Relaxed structures: Ba2ZrFeO6

In Ba2ZrFeO6, one Ba atom in 6 was replaced by Rb, Sr or La. All runs used one cell of 30 atoms, in which the atoms and the lattice relaxed.

Ba2ZrFeO6 (Fm-3m), spin-polarized, relaxed in PBEsol:
{"group": "Fm-3m", "cell": {"a": 7.98}, "sites": [["Ba", "8c", 0.25, 0.25, 0.25], ["Fe", "4a", 0, 0, 0], ["O", "24e", 0, 0, 0.2382], ["Zr", "4b", 0, 0, 0.5]]}

Rb substituting for Ba in Ba2ZrFeO6 (Fm-3m), 1 in 6, spin-polarized, relaxed in PBEsol:
{"group": "I-4m2", "cell": {"a": 5.633, "c": 23.896}, "sites": [["Ba", "2c", 0, 0.5, 0.25], ["Ba", "4f", 0, 0.5, 0.0836], ["Ba", "4f", 0, 0.5, 0.5848], ["Fe", "2b", 0, 0, 0.5], ["Fe", "4e", 0, 0, 0.1668], ["O", "4e", 0, 0, 0.0869], ["O", "4e", 0, 0, 0.245], ["O", "4e", 0, 0, 0.421], ["O", "8g", 0.2375, 0.2375, 0.5], ["O", "16j", 0.2343, 0.2404, 0.1653], ["Rb", "2d", 0, 0.5, 0.75], ["Zr", "2a", 0, 0, 0], ["Zr", "4e", 0, 0, 0.3313]]}

Sr substituting for Ba in Ba2ZrFeO6 (Fm-3m), 1 in 6, spin-polarized, relaxed in PBEsol:
{"group": "I-4m2", "cell": {"a": 5.626, "c": 23.861}, "sites": [["Ba", "2c", 0, 0.5, 0.25], ["Ba", "4f", 0, 0.5, 0.0838], ["Ba", "4f", 0, 0.5, 0.584], ["Fe", "2b", 0, 0, 0.5], ["Fe", "4e", 0, 0, 0.1675], ["O", "4e", 0, 0, 0.0877], ["O", "4e", 0, 0, 0.246], ["O", "4e", 0, 0, 0.4202], ["O", "8g", 0.2381, 0.2381, 0.5], ["O", "16j", 0.2359, 0.2403, 0.8319], ["Sr", "2d", 0, 0.5, 0.75], ["Zr", "2a", 0, 0, 0], ["Zr", "4e", 0, 0, 0.3325]]}

La substituting for Ba in Ba2ZrFeO6 (Fm-3m), 1 in 6, spin-polarized, relaxed in PBEsol:
30
Lattice="0 -3.9827 -3.9827 0.0001 -3.9827 3.9826 -11.9142 -3.9825 -0.0001" pbc="T T T"
O -11.83 -7.914 -2.078
La -9.935 -5.974 -1.992
Ba -5.958 -5.974 -1.992
Ba -1.993 -5.974 -1.992
O -8.039 -7.914 -1.905
O -3.978 -3.983 -1.902
O -8.039 -6.06 -0.053
O -11.83 -5.888 -0.053
O -9.855 -7.967 0
Fe -7.985 -7.965 -0.001
O -6.081 -7.965 -0.001
Zr -3.977 -7.965 -0.001
O -1.874 -7.966 0
O -3.977 -5.884 -0.001
Fe -11.885 -3.982 -0.001
O -10.015 -3.982 -0.001
Zr -7.943 -3.983 -0.001
O -5.891 -3.983 0
Fe -3.977 -3.983 -0.001
O -2.064 -3.982 -0.001
Zr -0.012 -3.983 -0.001
O -3.978 -2.081 0
O -11.831 -10.043 0.051
O -8.039 -9.87 0.052
O -8.037 -8.016 1.905
O -3.977 -3.983 1.901
Ba -9.935 -5.974 1.991
Ba -5.962 -5.974 1.99
Ba -1.997 -5.974 1.991
O -11.831 -8.016 2.077
